Relaxed structures: TaPd5Al

One point defect at a time was put into TaPd5Al: Al vacancy; Pd vacancy (12-fold site); Pd-on-Ta antisite. The perfect cell has 28 atoms. Its lattice was held, and the atoms relaxed.

A neutral Al vacancy in TaPd5Al (P4/mmm), 28-atom cell, relaxed in r2SCAN (VASP):
{"group": "I4/mmm", "cell": {"a": 7.971, "c": 13.73}, "sites": [["Al", "2a", 0, 0, 0], ["Al", "4c", 0, 0.5, 0], ["Pd", "4d", 0, 0.5, 0.25], ["Pd", "4e", 0, 0, 0.2494], ["Pd", "16n", 0, 0.2453, 0.3897], ["Pd", "16n", 0, 0.2508, 0.1103], ["Ta", "8f", 0.25, 0.25, 0.25]]}

A neutral Al vacancy in TaPd5Al (P4/mmm), 28-atom cell, relaxed in PBEsol (VASP):
{"group": "I4/mmm", "cell": {"a": 7.916, "c": 13.671}, "sites": [["Al", "2a", 0, 0, 0], ["Al", "4c", 0, 0.5, 0], ["Pd", "4d", 0, 0.5, 0.25], ["Pd", "4e", 0, 0, 0.2495], ["Pd", "16n", 0, 0.2449, 0.3896], ["Pd", "16n", 0, 0.2508, 0.1109], ["Ta", "8f", 0.25, 0.25, 0.25]]}

A neutral Pd vacancy (12-fold site) in TaPd5Al (P4/mmm), 28-atom cell, relaxed in r2SCAN (VASP):
{"group": "I4/mmm", "cell": {"a": 7.971, "c": 13.73}, "sites": [["Al", "4d", 0, 0.5, 0.25], ["Al", "4e", 0, 0, 0.2508], ["Pd", "2a", 0, 0, 0], ["Pd", "4c", 0, 0.5, 0], ["Pd", "16n", 0, 0.2467, 0.3648], ["Pd", "16n", 0, 0.2502, 0.1395], ["Ta", "8h", 0.2484, 0.2484, 0.5]]}

A neutral Pd vacancy (12-fold site) in TaPd5Al (P4/mmm), 28-atom cell, relaxed in PBEsol (VASP):
{"group": "I4/mmm", "cell": {"a": 7.916, "c": 13.671}, "sites": [["Al", "4d", 0, 0.5, 0.25], ["Al", "4e", 0, 0, 0.2507], ["Pd", "2a", 0, 0, 0], ["Pd", "4c", 0, 0.5, 0], ["Pd", "16n", 0, 0.2468, 0.3652], ["Pd", "16n", 0, 0.2501, 0.1388], ["Ta", "8h", 0.2486, 0.2486, 0.5]]}

A neutral Pd-on-Ta antisite in TaPd5Al (P4/mmm), 28-atom cell, relaxed in r2SCAN (VASP):
{"group": "I4/mmm", "cell": {"a": 7.971, "c": 13.73}, "sites": [["Al", "8f", 0.25, 0.25, 0.25], ["Pd", "2a", 0, 0, 0], ["Pd", "8h", 0.2451, 0.2451, 0.5], ["Pd", "16n", 0, 0.2502, 0.3593], ["Pd", "16n", 0, 0.2508, 0.1393], ["Ta", "2b", 0, 0, 0.5], ["Ta", "4c", 0, 0.5, 0]]}

A neutral Pd-on-Ta antisite in TaPd5Al (P4/mmm), 28-atom cell, relaxed in PBEsol (VASP):
{"group": "I4/mmm", "cell": {"a": 7.916, "c": 13.671}, "sites": [["Al", "8f", 0.25, 0.25, 0.25], ["Pd", "2a", 0, 0, 0], ["Pd", "8h", 0.2456, 0.2456, 0.5], ["Pd", "16n", 0, 0.2501, 0.1386], ["Pd", "16n", 0, 0.2503, 0.36], ["Ta", "2b", 0, 0, 0.5], ["Ta", "4c", 0, 0.5, 0]]}
